Relaxed structures: CuSbF4

In CuSbF4, every Sb atom was replaced by P, As or Bi. Each began in the structure of CuSbF4, and the atoms and the lattice relaxed within its symmetry.

CuSbF4 (R-3m), unstable to distortion according to a learned potential, relaxed in PBE (Quantum ESPRESSO):
{"group": "R-3m", "cell": {"a": 4.062, "c": 17.916}, "sites": [["Cu", "3a", 0, 0, 0], ["F", "6c", 0, 0, 0.1321], ["F", "6c", 0, 0, 0.3788], ["Sb", "3b", 0, 0, 0.5]]}

CuSbF4 (R-3m), unstable to distortion according to a learned potential, relaxed in TPSS (VASP):
{"group": "R-3m", "cell": {"a": 4.002, "c": 17.689}, "sites": [["Cu", "3a", 0, 0, 0], ["F", "6c", 0, 0, 0.1322], ["F", "6c", 0, 0, 0.3783], ["Sb", "3b", 0, 0, 0.5]]}

CuSbF4 (R-3m), unstable to distortion according to a learned potential, relaxed in LDA (CP2K):
{"group": "R-3m", "cell": {"a": 3.979, "c": 17.003}, "sites": [["Cu", "3a", 0, 0, 0], ["F", "6c", 0, 0, 0.1261], ["F", "6c", 0, 0, 0.3737], ["Sb", "3b", 0, 0, 0.5]]}

CuPF4 (R-3m), unstable to distortion according to a learned potential, relaxed in r2SCAN (VASP):
{"group": "R-3m", "cell": {"a": 4.012, "c": 15.51}, "sites": [["Cu", "3a", 0, 0, 0], ["F", "6c", 0, 0, 0.1268], ["F", "6c", 0, 0, 0.3854], ["P", "3b", 0, 0, 0.5]]}

CuPF4 (R-3m), unstable to distortion according to a learned potential, relaxed in PBE (Quantum ESPRESSO):
{"group": "R-3m", "cell": {"a": 4.145, "c": 15.642}, "sites": [["Cu", "3a", 0, 0, 0], ["F", "6c", 0, 0, 0.1248], ["F", "6c", 0, 0, 0.3874], ["P", "3b", 0, 0, 0.5]]}

CuPF4 (R-3m), unstable to distortion according to a learned potential, relaxed in TPSS (VASP):
{"group": "R-3m", "cell": {"a": 4.016, "c": 15.698}, "sites": [["Cu", "3a", 0, 0, 0], ["F", "6c", 0, 0, 0.1266], ["F", "6c", 0, 0, 0.386], ["P", "3b", 0, 0, 0.5]]}

CuPF4 (R-3m), unstable to distortion according to a learned potential, relaxed in LDA (CP2K):
{"group": "R-3m", "cell": {"a": 3.885, "c": 15.487}, "sites": [["Cu", "3a", 0, 0, 0], ["F", "6c", 0, 0, 0.1279], ["F", "6c", 0, 0, 0.3841], ["P", "3b", 0, 0, 0.5]]}

CuAsF4 (R-3m), unstable to distortion according to a learned potential, relaxed in PBE (Quantum ESPRESSO):
{"group": "R-3m", "cell": {"a": 3.922, "c": 17.104}, "sites": [["As", "3b", 0, 0, 0.5], ["Cu", "3a", 0, 0, 0], ["F", "6c", 0, 0, 0.1309], ["F", "6c", 0, 0, 0.3827]]}

CuAsF4 (R-3m), unstable to distortion according to a learned potential, relaxed in TPSS (VASP):
{"group": "R-3m", "cell": {"a": 3.861, "c": 16.979}, "sites": [["As", "3b", 0, 0, 0.5], ["Cu", "3a", 0, 0, 0], ["F", "6c", 0, 0, 0.1309], ["F", "6c", 0, 0, 0.3822]]}

CuAsF4 (R-3m), unstable to distortion according to a learned potential, relaxed in LDA (CP2K):
{"group": "R-3m", "cell": {"a": 3.802, "c": 16.544}, "sites": [["As", "3b", 0, 0, 0.5], ["Cu", "3a", 0, 0, 0], ["F", "6c", 0, 0, 0.1285], ["F", "6c", 0, 0, 0.3796]]}

CuBiF4 (R-3m), unstable to distortion according to a learned potential, relaxed in PBE (Quantum ESPRESSO):
{"group": "R-3m", "cell": {"a": 4.098, "c": 18.329}, "sites": [["Bi", "3b", 0, 0, 0.5], ["Cu", "3a", 0, 0, 0], ["F", "6c", 0, 0, 0.1336], ["F", "6c", 0, 0, 0.377]]}

CuBiF4 (R-3m), unstable to distortion according to a learned potential, relaxed in TPSS (VASP):
{"group": "R-3m", "cell": {"a": 4.047, "c": 18.141}, "sites": [["Bi", "3b", 0, 0, 0.5], ["Cu", "3a", 0, 0, 0], ["F", "6c", 0, 0, 0.1334], ["F", "6c", 0, 0, 0.3761]]}

CuBiF4 (R-3m), unstable to distortion according to a learned potential, relaxed in LDA (CP2K):
{"group": "R-3m", "cell": {"a": 4.021, "c": 17.244}, "sites": [["Bi", "3b", 0, 0, 0.5], ["Cu", "3a", 0, 0, 0], ["F", "6c", 0, 0, 0.1266], ["F", "6c", 0, 0, 0.371]]}

CuAsF4 (R-3m), held on the lattice of CuSbF4, relaxed in r2SCAN (VASP):
{"group": "R-3m", "cell": {"a": 3.991, "c": 17.459}, "sites": [["As", "3b", 0, 0, 0.5], ["Cu", "3a", 0, 0, 0], ["F", "6c", 0, 0, 0.1308], ["F", "6c", 0, 0, 0.3865]]}

CuAsF4 (R-3m), held on the lattice of CuSbF4, relaxed in PBE (Quantum ESPRESSO):
{"group": "R-3m", "cell": {"a": 4.061, "c": 17.888}, "sites": [["As", "3b", 0, 0, 0.5], ["Cu", "3a", 0, 0, 0], ["F", "6c", 0, 0, 0.1317], ["F", "6c", 0, 0, 0.3879]]}

CuAsF4 (R-3m), held on the lattice of CuSbF4, relaxed in TPSS (VASP):
{"group": "R-3m", "cell": {"a": 4.002, "c": 17.691}, "sites": [["As", "3b", 0, 0, 0.5], ["Cu", "3a", 0, 0, 0], ["F", "6c", 0, 0, 0.1318], ["F", "6c", 0, 0, 0.3871]]}

CuAsF4 (R-3m), held on the lattice of CuSbF4, relaxed in LDA (CP2K):
{"group": "R-3m", "cell": {"a": 3.979, "c": 17.002}, "sites": [["As", "3b", 0, 0, 0.5], ["Cu", "3a", 0, 0, 0], ["F", "6c", 0, 0, 0.1255], ["F", "6c", 0, 0, 0.3836]]}
